Relaxed structures: CSi7

One point defect at a time was put into CSi7: Si vacancy (site 2 of 5); C vacancy; Si-on-C antisite. The perfect cell has 32 atoms. Its lattice was held, and the atoms relaxed.

CSi7 (Amm2), relaxed in PBE (VASP):
{"group": "Amm2", "cell": {"a": 3.663, "b": 7.394, "c": 10.438}, "sites": [["C", "2b", 0.5, 0, 0.7517], ["Si", "2a", 0, 0, 0.1251], ["Si", "2a", 0, 0, 0.646], ["Si", "2b", 0.5, 0, 0.2546], ["Si", "4d", 0, 0.2499, 0.9991], ["Si", "4e", 0.5, 0.2209, 0.8622]]}

A neutral Si vacancy (site 2 of 5) in CSi7 (Amm2), 32-atom cell, relaxed in PBE (VASP):
31
Lattice="0 -7.3943 0 7.3269 3.6972 5.219 -7.3269 3.6972 5.219" pbc="T T T"
Si 0 -5.46 0.001
Si 0 -1.817 0.002
Si -1.791 -5.633 1.526
Si 1.791 -5.633 1.526
Si -1.789 -1.645 1.528
Si 1.789 -1.645 1.528
C -1.82 0.058 2.565
C 1.82 0.058 2.565
Si -1.564 -3.641 2.954
Si 1.564 -3.641 2.954
Si -3.68 0.059 3.645
Si 0 0.061 3.639
Si 3.68 0.059 3.645
Si -3.734 -3.639 3.866
Si 3.734 -3.639 3.866
Si 0 -2.123 4.822
Si 0 2.255 4.81
Si -3.727 -1.773 5.218
Si 3.727 -1.773 5.218
Si -3.728 1.89 5.219
Si 3.728 1.89 5.219
Si -1.767 -2.056 6.489
Si 1.767 -2.056 6.489
Si -1.765 2.178 6.486
Si 1.765 2.178 6.486
Si -1.759 0.061 7.62
Si 1.759 0.061 7.62
C -1.803 3.757 7.715
C 1.803 3.757 7.715
Si 0 3.756 8.845
Si 0 0.059 9.123

A neutral C vacancy in CSi7 (Amm2), 32-atom cell, relaxed in PBE (VASP):
{"group": "Imm2", "cell": {"a": 7.394, "b": 14.654, "c": 10.438}, "sites": [["C", "2b", 0, 0.5, 0.2435], ["C", "4d", 0, 0.26, 0.2477], ["Si", "2a", 0, 0, 0.7477], ["Si", "2b", 0, 0.5, 0.7438], ["Si", "4c", 0.2126, 0, 0.1459], ["Si", "4c", 0.2255, 0.5, 0.1335], ["Si", "4d", 0, 0.1241, 0.8805], ["Si", "4d", 0, 0.1455, 0.3501], ["Si", "4d", 0, 0.2482, 0.7473], ["Si", "4d", 0, 0.3747, 0.875], ["Si", "4d", 0, 0.3794, 0.3503], ["Si", "8e", 0.2209, 0.2513, 0.1383], ["Si", "8e", 0.2453, 0.1271, 0.4968], ["Si", "8e", 0.2461, 0.3771, 0.5039]]}

A neutral Si-on-C antisite in CSi7 (Amm2), 32-atom cell, relaxed in PBE (VASP):
{"group": "Imm2", "cell": {"a": 7.394, "b": 14.654, "c": 10.438}, "sites": [["C", "2a", 0, 0, 0.246], ["C", "4d", 0, 0.2472, 0.2514], ["Si", "2a", 0, 0, 0.7479], ["Si", "2b", 0, 0.5, 0.2532], ["Si", "2b", 0, 0.5, 0.7454], ["Si", "4c", 0.2222, 0, 0.1367], ["Si", "4c", 0.2482, 0, 0.6191], ["Si", "4d", 0, 0.126, 0.3481], ["Si", "4d", 0, 0.1261, 0.8746], ["Si", "4d", 0, 0.2508, 0.7457], ["Si", "4d", 0, 0.3557, 0.3702], ["Si", "4d", 0, 0.3756, 0.8747], ["Si", "8e", 0.2186, 0.2514, 0.1411], ["Si", "8e", 0.2449, 0.1289, 0.4948], ["Si", "8e", 0.2452, 0.1283, 0.0057]]}
